Relaxed structures: GeSi3

One point defect at a time was put into GeSi3: Si vacancy (next to 1 Ge and 3 Si); Si vacancy (next to 3 Ge and 1 Si); F interstitial. The perfect cell has 28 atoms. Its lattice was held, and the atoms relaxed.

A neutral Si vacancy (next to 3 Ge and 1 Si) in GeSi3 (R3m), 28-atom cell, spin-polarized, relaxed in PBEsol (GPAW):
{"group": "R3", "cell": {"a": 10.287, "c": 19.034}, "sites": [["Ge", "3a", 0, 0, 0.0365], ["Ge", "9b", 0.0386, 0.1996, 0.6976], ["Ge", "9b", 0.1453, 0.7178, 0.0355], ["Si", "3a", 0, 0, 0.1631], ["Si", "3a", 0, 0, 0.5419], ["Si", "9b", 0.0462, 0.2389, 0.2016], ["Si", "9b", 0.0463, 0.2344, 0.8264], ["Si", "9b", 0.0531, 0.2477, 0.3263], ["Si", "9b", 0.143, 0.7135, 0.5368], ["Si", "9b", 0.1438, 0.7242, 0.661], ["Si", "9b", 0.1443, 0.7135, 0.1644]]}

A neutral F interstitial in GeSi3 (R3m), 28-atom cell, relaxed in PBEsol (GPAW):
29
Lattice="-1.9441 5.6121 -6.3448 -5.8322 1.1224 6.3448 3.8881 4.4896 6.3448" pbc="T T T"
F -2.94 6.213 -4.122
Si -1.411 5.314 -3.783
Ge -1.819 5.536 -1.449
Si -3.843 4.465 -0.78
Si -1.911 7.829 -0.789
Si 0.117 4.432 -0.679
Si -2.393 1.377 1.404
Si -1.881 7.852 1.549
Si 0.018 4.466 1.643
Si -3.93 4.554 1.559
Si 2.028 7.736 1.588
Si -5.701 7.88 1.573
Si -2.006 3.484 2.333
Si 0.037 6.726 2.327
Si -3.805 6.76 2.354
Ge -1.927 3.335 4.733
Ge 0.002 6.722 4.727
Ge -1.894 10.082 4.742
Ge -5.785 3.344 4.773
Ge 1.999 3.321 4.796
Ge -3.838 6.713 4.759
Si 1.958 5.6 5.5
Si -3.85 2.209 5.581
Si -1.91 5.574 5.579
Si -3.814 8.949 5.598
Si -2.002 5.573 7.923
Si -3.903 4.463 8.748
Si -0.107 4.45 8.688
Si -1.869 7.792 8.713
